Relaxed structures: Pb3SSe2

In Pb3SSe2, every Pb atom was replaced by Ge, Sn or Ba. Each began in the structure of Pb3SSe2, and the atoms and the lattice relaxed within its symmetry.

Ba3SSe2 (C2/c), held on the lattice of Pb3SSe2, relaxed in PBEsol:
{"group": "C2/c", "cell": {"a": 7.392, "b": 12.817, "c": 7.394, "beta": 109.5}, "sites": [["Ba", "4d", 0.25, 0.25, 0.5], ["Ba", "8f", 0.2388, 0.0804, 0.9968], ["S", "4e", 0, 0.087, 0.25], ["Se", "4e", 0, 0.2552, 0.75], ["Se", "4e", 0, 0.4181, 0.25]]}

Ba3SSe2 (C2/c), held on the lattice of Pb3SSe2, relaxed in r2SCAN:
{"group": "C2/c", "cell": {"a": 7.481, "b": 12.974, "c": 7.484, "beta": 109.49}, "sites": [["Ba", "4d", 0.25, 0.25, 0.5], ["Ba", "8f", 0.2397, 0.0805, 0.9976], ["S", "4e", 0, 0.0864, 0.25], ["Se", "4e", 0, 0.2543, 0.75], ["Se", "4e", 0, 0.4178, 0.25]]}
